Monoclinic K2Li2ZrSe4 from first principles

This crystal was built from K2Li2HfSe4 (C2/m) by replacing Hf by Zr.

Method
The DFT code relaxed the cell in HSE06, with the DFT code's soft PAW datasets, plane waves to 420 eV, Gaussian smearing of 0.02 eV, and energies, forces and stresses corrected to twice the k-points along each axis by r2SCAN's change. A copy was also relaxed with r2SCAN, the machine-learned potential PET-OMat-S and r2SCAN+D3(BJ)-ATM.

Computing times, on virtual CPUs of a shared Intel Xeon server
Method | k-points | One run
HSE06 | 4×2×4 | 98 s on 1 CPU
r2SCAN | 6×3×6 | 72 s on 1 CPU
r2SCAN+D3(BJ)-ATM | 6×3×6 | 74 s on 1 CPU
HSE12 | 4×2×4 | 2.3 min on 1 CPU
PET-OMat-S | n/a | under 1 s on 1 CPU
One run is the wall time to compute the 9-atom cell from scratch, at fixed geometry with those k-points, plus any analysis of its bands, orbitals and charges, which differs between methods. Semilocal runs correct the energies, forces and stresses of HSE06 and HSE12 for a coarse k-mesh, and a single run's time leaves them out.

The HSE06 k-mesh is coarse, which can put its gap about 0.05 eV off.

Structure
data_K2Li2ZrSe4
_symmetry_space_group_name_H-M 'C2/m'
_symmetry_Int_Tables_number 12
_cell_length_a 15.002
_cell_length_b 4.049
_cell_length_c 7.735
_cell_angle_alpha 90
_cell_angle_beta 110.19
_cell_angle_gamma 90
loop_
_atom_site_label
_atom_site_fract_x
_atom_site_fract_y
_atom_site_fract_z
Li1 0.3194 0 0.0157
K1 0.1386 0 0.5615
Se1 0.1904 0 0.1729
Se2 0.4862 0 0.2294
Zr1 0 0 0

Zr has 6 Se at 2.70 to 2.75 Å.

Properties
Property | HSE06 | r2SCAN | PET-OMat-S | r2SCAN+D3(BJ)-ATM
Band gap (eV) | 1.70 | 1.22 | n/a | 1.18
Formation energy (eV/atom) | −1.476 | −1.543 | −1.331 | −1.562
Volume per atom (Å³) | 24.50 | 24.47 | 24.95 | 23.96
Bulk modulus (GPa) | n/a | n/a | 30 | n/a
Shear modulus (GPa) | n/a | n/a | 19 | n/a
Debye temperature from elasticity (K) | n/a | n/a | 254 | n/a
Highest TO phonon at Γ (cm⁻¹) | 421 | 422 | 406 | n/a

In HSE06 the gap is direct.

Stability
At 0 K, HSE06 finds no imaginary vibration at the zone centre.